Relaxed structures: TiRh3In2

In TiRh3In2, a fraction x of the Ti atoms was replaced by Hf. Every composition used one cell of 12 atoms with 2 of these sites, and the atoms and the lattice relaxed.

TiRh3In2 (Cmmm), relaxed in PBEsol (VASP):
{"group": "Cmmm", "cell": {"a": 4.284, "b": 12.864, "c": 6.82}, "sites": [["In", "2b", 0, 0.5, 0], ["In", "2c", 0, 0.5, 0.5], ["In", "4j", 0, 0.1691, 0.5], ["Rh", "4k", 0, 0, 0.2444], ["Rh", "8n", 0, 0.3281, 0.2253], ["Ti", "4i", 0, 0.1632, 0]]}

HfTiRh6In4 (Amm2), relaxed in PBEsol (VASP):
{"group": "Amm2", "cell": {"a": 6.801, "b": 4.344, "c": 13.031}, "sites": [["Hf", "2a", 0, 0, 0.1632], ["In", "2a", 0, 0, 0.4993], ["In", "2b", 0.5, 0, 0.169], ["In", "2b", 0.5, 0, 0.5], ["In", "2b", 0.5, 0, 0.8306], ["Rh", "4c", 0.2293, 0, 0.3308], ["Rh", "4c", 0.2345, 0, 0.6715], ["Rh", "4c", 0.2483, 0, 0.9971], ["Ti", "2a", 0, 0, 0.8392]]}

HfRh3In2 (Cmmm), relaxed in PBEsol (VASP):
{"group": "Cmmm", "cell": {"a": 4.419, "b": 13.235, "c": 6.732}, "sites": [["Hf", "4i", 0, 0.1612, 0], ["In", "2b", 0, 0.5, 0], ["In", "2c", 0, 0.5, 0.5], ["In", "4j", 0, 0.1694, 0.5], ["Rh", "4k", 0, 0, 0.2542], ["Rh", "8n", 0, 0.3307, 0.237]]}
